Computed properties of ScGaAl4N6 (Cm)

This crystal was derived from GaAl2N3 (Cm; itself made from AlN by substitution) by replacing 50% of the Ga by In in an ordered pattern, then replacing In by Sc.

How was it computed?
We optimised the atoms and lattice with plane-wave PBEsol in VASP, keeping the symmetry. We then ran LAK (VASP) on the result. For comparison we relaxed it with the machine-learned potential PET-MAD-S 1.6.

Computing times, on virtual CPUs of a shared server
Method | k-points | One run
PBEsol (VASP) | 8×8×3 | 3.2 min on 2 CPUs
LAK (VASP) | 8×8×3 | 11 min on 2 CPUs
PET-MAD-S 1.6 | n/a | under 1 s on 1 CPU
One run is the wall time to compute the 12-atom cell from scratch, at fixed geometry with those k-points, plus any analysis of its bands, orbitals and charges, which differs between methods.

Where are the atoms?
data_ScGaAl4N6
_symmetry_space_group_name_H-M 'Cm'
_symmetry_Int_Tables_number 8
_cell_length_a 11.582
_cell_length_b 3.186
_cell_length_c 7.485
_cell_angle_alpha 90
_cell_angle_beta 103.6
_cell_angle_gamma 90
loop_
_atom_site_label
_atom_site_fract_x
_atom_site_fract_y
_atom_site_fract_z
N1 0.2584 0 0.3795
N2 0.9819 0 0.3532
N3 0.9385 0 0.753
N4 0.6436 0 0.6837
N5 0.591 0 0.0784
N6 0.3213 0 0.0146
Al1 0.3902 0 0.2715
Al2 0.0552 0 0.6145
Al3 0.4491 0 0.8924
Al4 0.1073 0 0.2204
Sc1 0.7819 0 0.5508
Ga1 0.7215 0 0.948

Sc has 4 N at 2.02 to 2.07 Å; Al has 4 N at 1.87 to 1.94 Å; Ga has 4 N at 1.96 to 1.98 Å.

What is known of its stability?
At 0 K, PET-MAD-S 1.6 finds no imaginary vibration in a supercell of 24 atoms.

What does the calculation predict?
Property | PBEsol | PET-MAD-S 1.6 | LAK
Band gap (eV) | 3.38 | n/a | 4.42
Formation energy (eV/atom) | −1.370 | −1.493 | n/a
Volume per atom (Å³) | 11.18 | 11.19 | n/a
Bulk modulus (GPa) | n/a | 187 | n/a
Harmonic-mean electron mass (m_e) | 0.288 | n/a | 0.319

In PBEsol the gap is direct; the valence edge is mainly N p.